Relaxed structures: LiFeO3

In LiFeO3, one Fe atom in 8 was replaced by Mn or Co. All runs used one cell of 40 atoms, in which the atoms and the lattice relaxed.

Mn substituting for Fe in LiFeO3 (R-3), 1 in 8, spin-polarized, relaxed in r2SCAN (VASP):
{"group": "R3", "cell": {"a": 9.649, "c": 13.793}, "sites": [["Fe", "3a", 0, 0, 0.3397], ["Fe", "9b", 0.1661, 0.3334, 0.9933], ["Fe", "9b", 0.1661, 0.8325, 0.6732], ["Li", "3a", 0, 0, 0.1381], ["Li", "3a", 0, 0, 0.8619], ["Li", "9b", 0.0014, 0.5012, 0.1393], ["Li", "9b", 0.1664, 0.3337, 0.1947], ["Mn", "3a", 0, 0, 0.6606], ["O", "9b", 0.0031, 0.3158, 0.0744], ["O", "9b", 0.0051, 0.816, 0.0749], ["O", "9b", 0.0191, 0.8552, 0.7419], ["O", "9b", 0.0212, 0.6703, 0.5922], ["O", "9b", 0.0255, 0.173, 0.5908], ["O", "9b", 0.1493, 0.4791, 0.5921], ["O", "9b", 0.1627, 0.018, 0.2583], ["O", "9b", 0.1707, 0.1478, 0.4082]]}

Mn substituting for Fe in LiFeO3 (R-3), 1 in 8, spin-polarized, relaxed in PBEsol (VASP):
{"group": "R3", "cell": {"a": 9.648, "c": 13.722}, "sites": [["Fe", "3a", 0, 0, 0.3393], ["Fe", "9b", 0.1662, 0.3338, 0.9939], ["Fe", "9b", 0.1664, 0.832, 0.6728], ["Li", "3a", 0, 0, 0.1383], ["Li", "3a", 0, 0, 0.8623], ["Li", "9b", 0.0003, 0.5009, 0.1394], ["Li", "9b", 0.1661, 0.3341, 0.1945], ["Mn", "3a", 0, 0, 0.6606], ["O", "9b", 0.0031, 0.3147, 0.0743], ["O", "9b", 0.005, 0.8148, 0.075], ["O", "9b", 0.0206, 0.8573, 0.7415], ["O", "9b", 0.0222, 0.6698, 0.5923], ["O", "9b", 0.0267, 0.1714, 0.591], ["O", "9b", 0.1479, 0.4776, 0.592], ["O", "9b", 0.1628, 0.0191, 0.2583], ["O", "9b", 0.1704, 0.1466, 0.4082]]}

Co substituting for Fe in LiFeO3 (R-3), 1 in 8, spin-polarized, relaxed in r2SCAN (VASP):
{"group": "R3", "cell": {"a": 9.641, "c": 13.768}, "sites": [["Co", "3a", 0, 0, 0.6621], ["Fe", "3a", 0, 0, 0.3398], ["Fe", "9b", 0.0001, 0.5002, 0.66], ["Fe", "9b", 0.0005, 0.4999, 0.34], ["Li", "3a", 0, 0, 0.1387], ["Li", "3a", 0, 0, 0.8619], ["Li", "9b", 0.1667, 0.3335, 0.4715], ["Li", "9b", 0.1673, 0.3353, 0.1941], ["O", "9b", 0.0041, 0.3156, 0.0749], ["O", "9b", 0.0042, 0.8154, 0.0747], ["O", "9b", 0.0196, 0.8567, 0.7421], ["O", "9b", 0.0218, 0.6707, 0.5916], ["O", "9b", 0.0249, 0.1707, 0.5921], ["O", "9b", 0.1482, 0.4772, 0.5915], ["O", "9b", 0.1626, 0.0176, 0.2584], ["O", "9b", 0.1709, 0.1487, 0.4082]]}

Co substituting for Fe in LiFeO3 (R-3), 1 in 8, spin-polarized, relaxed in PBEsol (VASP):
{"group": "R3", "cell": {"a": 9.641, "c": 13.707}, "sites": [["Co", "3a", 0, 0, 0.6626], ["Fe", "3a", 0, 0, 0.3391], ["Fe", "9b", 0.0004, 0.5004, 0.6606], ["Fe", "9b", 0.0011, 0.4999, 0.3392], ["Li", "3a", 0, 0, 0.1383], ["Li", "3a", 0, 0, 0.8618], ["Li", "9b", 0.0004, 0.5001, 0.1384], ["Li", "9b", 0.167, 0.8325, 0.1949], ["O", "9b", 0.0036, 0.8138, 0.0745], ["O", "9b", 0.0041, 0.3139, 0.0751], ["O", "9b", 0.0207, 0.8576, 0.7418], ["O", "9b", 0.0233, 0.6705, 0.5915], ["O", "9b", 0.0258, 0.1707, 0.592], ["O", "9b", 0.1467, 0.4761, 0.5915], ["O", "9b", 0.1629, 0.0189, 0.2585], ["O", "9b", 0.1706, 0.1475, 0.408]]}
